Tetragonal Ni2AuZn3 from first principles

Ni2AuZn3 was modelled from Pd2AuCu3 (P4/mmm) by replacing Pd by Ni, then replacing Cu by Zn.

Method
r2SCAN: meta-GGA DFT (our DFT code), gave the structure
HSE06: hybrid DFT (our DFT code), relaxed for itself
PBEsol: plane-wave DFT (our DFT code), relaxed for itself
MACE-MPA-0: machine-learned potential, relaxed for itself

Computing times, on virtual CPUs of a shared AMD EPYC server
Method | k-points | One run
r2SCAN (our DFT code) | 13×13×4 | 43 s on 1 CPU
r2SCAN (VASP) | 13×13×4 | not given
PBEsol (our DFT code) | 13×13×4 | 31 s on 1 CPU
rSCAN (VASP) | 13×13×4 | not given
OFR2 (VASP) | 13×13×4 | not given
HSE06 (our DFT code) | 11×11×3 | 27 s on 4 CPUs
HISS (our DFT code) | 11×11×3 | 30 s on 4 CPUs
MACE-MPA-0 | n/a | under 1 s on 1 CPU
One run is the wall time to compute the 6-atom cell from scratch, at fixed geometry with those k-points, plus any analysis of its bands, orbitals and charges, which differs between methods.

The cell's proportions changed by 27% as it relaxed. The properties listed below are for a state with no moment on Ni. HSE06 tends to make a metal's bands too wide and its moments too large, so a GGA is often nearer to measurement. The density of states is a broadened average over interpolated bands, and can be 20% or more from the value at the Fermi level itself.

Properties
Formation energy (eV/atom): r2SCAN gives −0.222, HSE06 gives −0.242, PBEsol gives −0.239, MACE-MPA-0 gives −0.228
Volume per atom (Å³): r2SCAN gives 12.98, HSE06 gives 13.25, PBEsol gives 12.81, MACE-MPA-0 gives 13.48
Bulk modulus (GPa): HSE06 gives 136, PBEsol gives 158, MACE-MPA-0 gives 127
Density of states at E_F (states/eV per atom): r2SCAN gives 0.38, HSE06 gives 0.25, PBEsol gives 0.39
Shear modulus (GPa): PBEsol gives 44, MACE-MPA-0 gives 35
Debye temperature from elasticity (K): PBEsol gives 287, MACE-MPA-0 gives 257
Highest phonon at Γ (cm⁻¹): r2SCAN gives 249, HSE06 gives 240, PBEsol gives 253, MACE-MPA-0 gives 205

It has no band gap in r2SCAN. It has none in HSE06 or HISS either.

Stability
At 0 K, r2SCAN finds no imaginary vibration at the zone centre.

Structure
The crystal is tetragonal (P4/mmm). Its primitive cell in fractional coordinates:
a, b, c = 2.749, 2.749, 10.303 Å; α, β, γ = 90°, 90°, 90°
Zn 0.5 0.5 0
Zn 0.5 0.5 0.3007
Zn 0.5 0.5 0.6993
Ni 0 0 0.1501
Ni 0 0 0.8499
Au 0 0 0.5